Computed properties of CaTeO4 (I41/a)

This crystal was modelled from CaSeO4 (I41/a) by replacing Se by Te.

PBEsol: plane-wave DFT (VASP), gave the structure
G0W0@PBE: many-body GW (VASP), at the PBEsol geometry
SevenNet-l3i5: machine-learned potential, relaxed for itself
r2SCAN: meta-GGA DFT (VASP), relaxed for itself

Computing times, on virtual CPUs of a shared Intel Xeon server
Method | k-points | One run
PBEsol (VASP) | 5×5×5 | not given
r2SCAN (VASP) | 5×5×5 | not given
HSE06@PBE (GPAW) | 3×3×3 | 2.8 min on 4 CPUs
G0W0@PBE (VASP) | 2×2×2 | not given
SevenNet-l3i5 | n/a | under 1 s on 1 CPU
One run is the wall time to compute the 12-atom cell from scratch, at fixed geometry with those k-points, plus any analysis of its bands, orbitals and charges, which differs between methods.

The G0W0@PBE gap is rough, as its k-mesh is coarse. Spin-orbit coupling is left out of the properties listed below, though the crystal holds Te.

The crystal is tetragonal (I41/a). Its primitive cell in extended XYZ format, in Å:
12
Lattice="5.2542 0 0 0 5.2542 0 -2.6271 -2.6271 5.6473" pbc="T T T"
O 3.907 0.901 1.841
O 1.347 4.353 1.841
O 0.901 -1.28 4.664
O -0.901 1.28 4.664
O 1.347 1.726 0.983
O 3.907 3.528 0.983
O 1.726 1.28 3.807
O -1.726 -1.28 3.807
Ca 0 2.627 2.824
Ca 0 0 0
Te 2.627 0 2.824
Te 2.627 2.627 0

Ca has 8 O at 2.40 to 2.45 Å; Te has 4 O at 1.85 Å.

At 0 K, PBEsol finds no imaginary vibration at the zone centre, though SevenNet-l3i5 finds almost no stiffness against one strain.

Property | PBEsol | G0W0@PBE | SevenNet-l3i5 | r2SCAN
Band gap (eV) | 2.04 | 4.17 | n/a | 2.93
Formation energy (eV/atom) | −1.836 | n/a | −1.730 | −1.964
Volume per atom (Å³) | 12.99 | n/a | 13.69 | 13.20
Mean static permittivity | 16.6 | n/a | n/a | n/a
Bulk modulus (GPa) | 85 | n/a | n/a | 87
Harmonic-mean electron mass (m_e) | 0.413 | n/a | n/a | 0.463

In PBEsol the gap is direct; the valence edge is mainly O p; the conduction edge is mainly O p and Te s.